Cubic CaTi2SnO6 from first principles

This crystal was modelled from PbTi2SnO6 (Fm-3m; itself made from PbTiO3 by substitution) by replacing Pb by Ca.

Method
The geometry is from PBEsol (VASP, 520 eV cutoff) under symmetry constraints. Values from the machine-learned potential MACE-MPA-0 follow a separate relaxation.

Computing times, on virtual CPUs of a shared server
Method | k-points | One run
PBEsol (VASP) | 6×6×6 | 85 s on 1 CPU
TPSS (VASP) | 6×6×6 | 3 min on 1 CPU
MACE-MPA-0 | n/a | under 1 s on 1 CPU
One run is the wall time to compute the 10-atom cell from scratch, at fixed geometry with those k-points, plus any analysis of its bands, orbitals and charges, which differs between methods.

A machine-learned potential finds that this structure, once disturbed, distorts and gains at least 69 meV per atom.

Structure
The crystal is cubic (Fm-3m). Its primitive cell in POSCAR format:
CaTi2SnO6
1.0
0 3.8746 3.8746
3.8746 0 3.8746
3.8746 3.8746 0
O Ti Sn Ca
6 2 1 1
Direct
0 0.5 0
0 0 0.5
0.5 0 0
0.5 0 0.5
0.5 0.5 0
0 0.5 0.5
0.25 0.25 0.25
0.75 0.75 0.75
0.5 0.5 0.5
0 0 0

Ti has 6 O at 1.94 Å.

Properties
Property | Method and value
Band gap (eV) | PBEsol gives 1.37
Formation energy (eV/atom) | PBEsol gives −2.764, MACE-MPA-0 gives −2.791
Volume per atom (Å³) | PBEsol gives 11.63, MACE-MPA-0 gives 12.05
Bulk modulus (GPa) | PBEsol gives 190, MACE-MPA-0 gives 188
Harmonic-mean electron mass (m_e) | PBEsol gives 0.577
Shear modulus (GPa) | PBEsol gives 101, MACE-MPA-0 gives 95
Highest TO phonon at Γ (cm⁻¹) | PBEsol gives 850, MACE-MPA-0 gives 833

In PBEsol the gap is indirect; the valence edge is mainly O p and Sn s; the conduction edge is mainly Ti d.

Stability
At 0 K, PBEsol finds it unstable, with imaginary vibration at the zone centre (down to 178i cm⁻¹).